Relaxed structures: Be3Cu

One point defect at a time was put into Be3Cu: Be vacancy (site 1 of 3); Be vacancy (site 2 of 3); Cu vacancy. The perfect cell has 24 atoms. Its lattice was held, and the atoms relaxed.

A neutral Be vacancy (site 1 of 3) in Be3Cu (C2/m), 24-atom cell, relaxed in LDA (VASP):
23
Lattice="-3.9201 -3.9946 -0.1807 -3.9201 3.9946 -0.1807 3.3252 0 -6.2744" pbc="T T T"
Be -1.821 -1.376 -6.091
Be 2.099 0.045 -5.91
Cu -0.215 -0.002 -5.201
Cu -0.215 2.665 -5.201
Cu -0.3 -2.663 -5.124
Be -2.499 0.133 -4.648
Be -2.499 2.53 -4.648
Be -2.593 -2.663 -4.473
Be -5.093 -0.062 -3.824
Be -1.173 -1.27 -3.643
Be -1.046 1.332 -3.552
Be -3.415 -1.247 -3.043
Be -3.424 1.332 -3.038
Be 0.505 -0.085 -2.862
Be -1.995 -2.663 -2.195
Be -1.951 -0.023 -2.052
Be -1.951 2.686 -2.052
Cu -4.272 -2.663 -1.476
Cu -4.301 0.035 -1.406
Cu -4.301 2.628 -1.406
Be -6.57 0.084 -0.661
Be -2.65 -1.415 -0.48
Be -2.699 1.332 -0.55

A neutral Be vacancy (site 2 of 3) in Be3Cu (C2/m), 24-atom cell, relaxed in LDA (VASP):
23
Lattice="-3.9201 -3.9946 -0.1807 -3.9201 3.9946 -0.1807 3.3252 0 -6.2744" pbc="T T T"
Be -1.838 -1.216 -5.972
Be 2.15 0 -5.953
Be -1.838 1.216 -5.972
Cu -0.203 -2.689 -5.162
Cu -0.131 0 -5.213
Cu -0.203 2.689 -5.162
Be -2.542 -2.674 -4.508
Be -2.542 2.674 -4.508
Be -5.077 0 -3.766
Be -1.147 -1.249 -3.677
Be -1.147 1.249 -3.677
Be -3.396 -1.217 -3.115
Be -3.396 1.217 -3.115
Be 0.486 0 -2.807
Be -2.006 -2.581 -2.187
Be -2.006 2.581 -2.187
Be -1.918 0 -2.02
Cu -4.323 0 -1.453
Cu -4.284 -2.579 -1.443
Cu -4.284 2.579 -1.443
Be -6.665 0 -0.81
Be -2.662 -1.38 -0.484
Be -2.662 1.38 -0.484

A neutral Cu vacancy in Be3Cu (C2/m), 24-atom cell, relaxed in LDA (VASP):
23
Lattice="-3.9201 -3.9946 -0.1807 -3.9201 3.9946 -0.1807 3.3252 0 -6.2744" pbc="T T T"
Be -1.725 1.332 -6.114
Be -1.772 -1.391 -6.036
Be 2.148 0.059 -5.855
Cu -0.21 0.006 -5.182
Cu -0.21 2.657 -5.182
Be -2.603 0.065 -4.571
Be -2.603 2.598 -4.571
Be -2.642 -2.663 -4.459
Be -4.989 0.134 -3.918
Be -1.069 -1.465 -3.738
Be -1.12 1.332 -3.618
Be -3.489 -1.245 -3.075
Be 0.431 -0.086 -2.894
Be -3.366 1.332 -2.932
Be -1.967 -2.663 -2.132
Be -1.936 -0.089 -2.135
Be -1.936 2.752 -2.135
Cu -4.33 -2.663 -1.516
Cu -4.253 -0.047 -1.392
Cu -4.253 2.71 -1.392
Be -6.657 0.119 -0.606
Be -2.686 1.332 -0.573
Be -2.737 -1.451 -0.426
